Orthorhombic PdIn4 from first principles

PdIn4 was built from AuIn4 (Aea2; itself made from AuSn4 by substitution) by replacing Au by Pd.

How was it computed?
PBE: plane-wave DFT (Quantum ESPRESSO), gave the structure
MACE-MPA-0: machine-learned potential, relaxed for itself

Computing times, on virtual CPUs of a shared server
Method | k-points | One run
PBE (Quantum ESPRESSO) | 5×6×6 | 3.1 min on 8 CPUs
MACE-MPA-0 | n/a | under 1 s on 1 CPU
One run is the wall time to compute the 10-atom cell from scratch, at fixed geometry with those k-points, plus any analysis of its bands, orbitals and charges, which differs between methods.

The density of states is a broadened average over interpolated bands, and can be 20% or more from the value at the Fermi level itself.

Where are the atoms?
The crystal is orthorhombic (Ccce). Its primitive cell in extended XYZ format, in Å:
10
Lattice="6.401 0 0 0 3.1924 6.0239 0 -3.1924 6.0239" pbc="T T T"
In 1.163 -1.167 7.481
In 5.238 1.167 7.481
In 2.038 2.026 7.481
In 4.363 -2.026 7.481
In 2.038 -2.026 4.373
In 4.363 2.026 4.373
In 1.163 1.167 4.373
In 5.238 -1.167 4.373
Pd 0 0 11.951
Pd 3.2 0 5.927

What does the calculation predict?
Property | Method and value
Formation energy (eV/atom) | PBE gives −0.199, MACE-MPA-0 gives −0.208
Volume per atom (Å³) | PBE gives 24.62, MACE-MPA-0 gives 24.49
Bulk modulus (GPa) | MACE-MPA-0 gives 42
Density of states within 0.4 eV of E_F (states/eV per atom) | PBE gives 0.49

It has no band gap in PBE.

What is known of its stability?
At 0 K, MACE-MPA-0 finds no imaginary vibration in a supercell of 80 atoms.